Magnetic moments of Tb2Mn6P5 (I4/mmm)

The starting structure is that of Sr2Cu6P5 (I4/mmm), with Sr replaced by Tb, and Cu replaced by Mn.

VASP relaxed the atoms and the lattice in PBE, with PBE PAW potentials (P, Mn_pv, Tb_3), a 520 eV cutoff, Gaussian smearing of 0.1 eV and 7×7×1 k-points along the computed cell's own vectors. The spins are collinear and spin–orbit coupling is left out, so no moment has an orbital part. An atom's moment is the part within a sphere round it, so the atoms' moments needn't add up to the cell's. In a test, such moments on V to Ni lay typically 0.2 to 0.4 μB from measured ordered moments. In a test, a search of spin orders like the one below ended with antiparallel spins for three in four known antiferromagnets, and with parallel ones for seven in eight ferromagnets.

Computing times, on virtual CPUs of a shared server
Method | k-points | Work | Runs | Total CPU time
PBE (VASP) | 7×7×1 | 1 cell of 26 atoms, relaxed | 7 | 4.3 h
A total includes any relaxation, mostly from another method's geometry, and further runs for band edges, spin states, other properties or references, whose cells and meshes can differ.

The 4f electrons of Tb are frozen in the core, as in Tb³⁺, so no computed moment includes theirs. By Hund's rules the free ion has 9 μB, from spin and orbit together, and a crystal's field can lower that. The PBE formation energy is against the pure elements, each relaxed by the same method, and has no fitted corrections. In a test on known compounds, such values lay typically 0.05 eV per atom from measured enthalpies, and over 0.18 in one case of ten. It doesn't show whether the crystal is stable against other compounds.

The crystal is tetragonal (I4/mmm). Its 26-atom cell in fractional coordinates:
a, b, c = 3.817, 3.817, 25.263 Å; α, β, γ = 90°, 90°, 90°
P 0.5 0.5 0
P 0 0 0.8971
P 0.5 0.5 0.6029
P 0 0 0.7957
P 0.5 0.5 0.7043
P 0 0 0.5
P 0.5 0.5 0.3971
P 0 0 0.1029
P 0.5 0.5 0.2957
P 0 0 0.2043
Mn 0 0.5 0.9472
Mn 0.5 0 0.9472
Mn 0.5 0 0.5528
Mn 0 0.5 0.5528
Mn 0.5 0 0.75
Mn 0 0.5 0.75
Mn 0.5 0 0.4472
Mn 0 0.5 0.4472
Mn 0 0.5 0.0528
Mn 0.5 0 0.0528
Mn 0 0.5 0.25
Mn 0.5 0 0.25
Tb 0 0 0.6529
Tb 0.5 0.5 0.8471
Tb 0.5 0.5 0.1529
Tb 0 0 0.3471

Spin moments in μB, without the 4f electrons of Tb, in the same order of atoms:
PBE: −0.10 −0.06 0.06 −0.05 −0.03 0.10 0.06 −0.06 0.05 0.03 1.82 1.82 −1.77 −1.77 1.00 1.00 −1.82 −1.82 1.77 1.77 −1.00 −1.00 0.02 −0.01 −0.02 0.01

Net spin moment of the 26-atom cell, without the 4f electrons of Tb: PBE gives 0.00 μB
Formation energy: PBE gives −0.792 eV/atom
Volume: PBE gives 14.16 Å³ per atom

In PBE the state given has antiparallel spins that cancel, and no gap or one of under 0.1 eV. Its spins started with sizes of 4 μB on Mn. The cell was doubled to hold this order. The crystal was first relaxed from a start with parallel spins, and two other patterns of signs were then tried at that geometry. The lower lay 4 meV per atom of Mn below the first state, so it was relaxed in its turn and is the one given. The first had parallel spins, with a net moment of 19.17 μB for this cell. So small a difference leaves the true order open. The relaxation kept the symmetry of the atoms and their starting spins. Any distortions of under 0.02 Å were then averaged out.